Relaxed structures: PbSiGe2

The Si and Pb atoms of PbSiGe2 were arranged in different patterns on the sites that they share. All patterns used one cell of 16 atoms with 8 of these sites, and the atoms and the lattice relaxed.

PbSiGe2 (P1), relaxed in PBE:
16
Lattice="7.0188 2.0959 0.0321 0.0036 8.3714 -0.0059 -1.2434 -4.1914 7.3618" pbc="T T T"
Si 0.038 -0.002 0.087
Si 0.04 4.184 0.084
Ge 0.787 2.091 1.219
Ge 0.789 6.277 1.216
Si 3.178 2.09 1.756
Si 3.18 6.275 1.753
Ge 3.675 -0.002 3.003
Ge 3.676 4.183 3
Pb 6.363 4.187 3.635
Pb 6.365 8.372 3.632
Ge -0.125 -0.001 5.281
Ge -0.123 4.184 5.278
Pb 2.602 -0.001 5.568
Pb 2.604 4.185 5.565
Ge 3.391 -2.094 7.159
Ge 3.393 2.092 7.156

PbSiGe2 (Pm), P1 order with 67% unlike pairs, relaxed in r2SCAN:
{"group": "Pm", "cell": {"a": 4.157, "b": 4.155, "c": 6.023, "beta": 90.03}, "sites": [["Ge", "1a", 0.5004, 0, 0.7822], ["Ge", "1b", 0.9995, 0.5, 0.218], ["Pb", "1b", 0.4996, 0.5, 0.4999], ["Si", "1a", 0.0005, 0, 0]]}

PbSiGe2 (Pm), P1 order with 67% unlike pairs, relaxed in PBE:
{"group": "Pm", "cell": {"a": 4.202, "b": 4.202, "c": 6.14, "beta": 90.0}, "sites": [["Ge", "1a", 0.5003, 0, 0.2165], ["Ge", "1b", 0.9992, 0.5, 0.7833], ["Pb", "1b", 0.4998, 0.5, 0.5001], ["Si", "1a", 0.0007, 0, 0.0001]]}

PbSiGe2 (P1), P1 order with 58% unlike pairs, relaxed in PBE:
16
Lattice="7.0406 2.1296 -0.0178 -0.009 8.549 -0.0014 -1.2941 -4.2743 7.2122" pbc="T T T"
Ge 0.61 1.969 1.232
Ge 0.642 6.576 1.447
Pb 3.241 2.082 1.775
Si 3.133 6.474 1.813
Ge 3.699 4.44 3.018
Ge 3.94 -0.13 3.244
Pb 6.376 4.267 3.599
Si -0.648 6.405 3.619
Ge 0.151 -0.193 4.886
Ge -0.147 4.445 5.027
Si 2.6 -0.077 5.384
Pb 2.513 4.306 5.44
Ge 3.382 -1.994 6.701
Ge 2.989 1.968 6.8
Si -1.29 -4.263 7.203
Pb 5.732 2.145 7.192

PbSiGe2 (Cm), P1 order with 50% unlike pairs, relaxed in r2SCAN:
{"group": "Cm", "cell": {"a": 7.241, "b": 4.174, "c": 7.353, "beta": 109.21}, "sites": [["Ge", "2a", 0.3671, 0, 0.1011], ["Ge", "2a", 0.3847, 0.5, 0.6546], ["Pb", "2a", 0.4988, 0, 0.4962], ["Si", "2a", 0.4995, 0.5, 0.998]]}

PbSiGe2 (Cm), P1 order with 50% unlike pairs, relaxed in PBE:
{"group": "Cm", "cell": {"a": 7.322, "b": 4.227, "c": 7.47, "beta": 109.07}, "sites": [["Ge", "2a", 0.3672, 0, 0.0997], ["Ge", "2a", 0.3854, 0.5, 0.6569], ["Pb", "2a", 0.4975, 0, 0.495], ["Si", "2a", 0.4999, 0.5, 0.9984]]}
